CrAl2F9 (P-3m1)

The starting structure is that of AlF3 (P321), with the Al on one of its sites replaced by Cr.

Method
VASP relaxed the atoms and the lattice in PBE+U, with PBE PAW potentials (F, Al, Cr_pv), a 520 eV cutoff, Gaussian smearing of 0.05 eV, U = 3.7 eV on Cr d and 5×5×4 k-points along the computed cell's own vectors. r2SCAN was run once at that geometry, with no U, from the same starting spins. Its potential for Cr has the 3p shell in the core. The spins are collinear and spin–orbit coupling is left out, so no moment has an orbital part. An atom's moment is the part within a sphere round it, so the atoms' moments needn't add up to the cell's. In a test, such moments on V to Ni lay typically 0.2 to 0.4 μB from measured ordered moments. In a test, a search of spin orders like the one below ended with antiparallel spins for three in four known antiferromagnets, and with parallel ones for seven in eight ferromagnets.

Computing times, on virtual CPUs of a shared Intel Xeon server
Method | k-points | Work | Runs | Total CPU time
PBE+U (VASP) | 5×5×4 | 1 cell of 12 atoms, relaxed | 6 | 2.7 h
r2SCAN (VASP) | 5×5×4 | 1 cell of 12 atoms, fixed geometry | 1 | 12 min
A total includes any relaxation, mostly from another method's geometry, and further runs for band edges, spin states, other properties or references, whose cells and meshes can differ.

A machine-learned potential finds that the relaxed structure, once disturbed, distorts and gains about 5 meV per atom or more. The PBE+U formation energy is against the pure elements, each relaxed by the same method but with no U on Cr. It includes the fitted corrections of Wang et al. (2021) that the Materials Project uses: −0.462 eV for each F and −1.999 eV for each Cr. In a test on known compounds, such values lay typically 0.05 eV per atom from measured enthalpies, and over 0.18 in one case of ten. It doesn't show whether the crystal is stable against other compounds.

Results
Property | Method and value
Net spin moment of the 12-atom cell | PBE+U gives 3.00 μB, r2SCAN gives 3.00 μB
Formation energy | PBE+U gives −3.594 eV/atom
Volume | PBE+U gives 12.88 Å³ per atom

In PBE+U the state given has parallel spins, and a gap at the computed k-points. Its spins started with sizes of 4 μB on Cr. The crystal was first relaxed from a start with parallel spins, and two other patterns of signs were then tried at that geometry. The first state is the one given. The nearest other had antiparallel spins that cancel, and lay within 1 meV per atom of Cr of it, above or below. So small a difference leaves the true order open. The relaxation kept the symmetry of the atoms and their starting spins. Any distortions of under 0.02 Å were then averaged out. The crystal started in the space group P321 and ended in P-3m1.

Structure
The crystal is trigonal, P-3m1 (No. 164), with a = 5.255 Å, c = 6.464 Å. These and the sites are of the conventional cell, and the computed one has 12 atoms.

Element | Site | Position | Spin moment in PBE+U (μB) | Spin moment in r2SCAN (μB)
F | 3f | 0, 1/2, 1/2 | 0.00 | 0.00
F | 6i | 0.3433, 0.1717, 0.1764 | 0.01 | 0.02
Al | 2d | 2/3, 1/3, 0.3415 | 0.00 | 0.00
Cr | 1a | 0, 0, 0 | 2.88 | 2.84